Computed properties of Ru2CoNiAl4 (R-3m)

The starting structure is that of RuNiAl2 (Fm-3m), with half of the Ni replaced by Co in one ordered arrangement.

Method
GPAW relaxed the cell in PBEsol, with GPAW's PBE PAW data sets, plane waves to 650 eV, Gaussian smearing of 0.1 eV. A copy was also relaxed with the machine-learned potential PET-OMat-S and LDA (VASP).

Computing times, on virtual CPUs of a shared server
Method | k-points | One run
PBEsol (GPAW) | 11×11×11 | 3.7 min on 8 CPUs
LDA (VASP) | 11×11×11 | not given
r2SCAN (VASP) | 11×11×11 | not given
PET-OMat-S | n/a | under 1 s on 1 CPU
One run is the wall time to compute the 8-atom cell from scratch, at fixed geometry with those k-points, plus any analysis of its bands, orbitals and charges, which differs between methods.

The density of states is a broadened average over interpolated bands, and can be 20% or more from the value at the Fermi level itself. The properties listed below are for a state with no moment on Co or Ni.

Structure
The crystal is trigonal (R-3m). Its primitive cell in extended XYZ format, in Å:
8
Lattice="-2.0628 -3.5728 0 -4.1256 0 0 0 2.3819 -6.7307" pbc="T T T"
Al -2.063 1.191 -5.917
Al -2.063 -1.191 -4.237
Al -4.126 0 -2.494
Al -4.126 -2.382 -0.814
Co 0 0 0
Ni -2.063 1.191 -3.365
Ru -4.126 0 -5.023
Ru -2.063 -1.191 -1.708

Properties
Method | Formation energy (eV/atom) | Volume per atom (Å³) | Bulk modulus (GPa) | Density of states at E_F (states/eV per atom)
PBEsol | −0.665 | 12.40 | n/a | 0.21
PET-OMat-S | −0.674 | 12.69 | 185 | n/a
LDA | −0.714 | 12.07 | n/a | 0.20

It has no band gap in PBEsol, and the states at the Fermi level are mainly Ru d and Co d.

Stability
At 0 K, PET-OMat-S finds no imaginary vibration in a supercell of 32 atoms.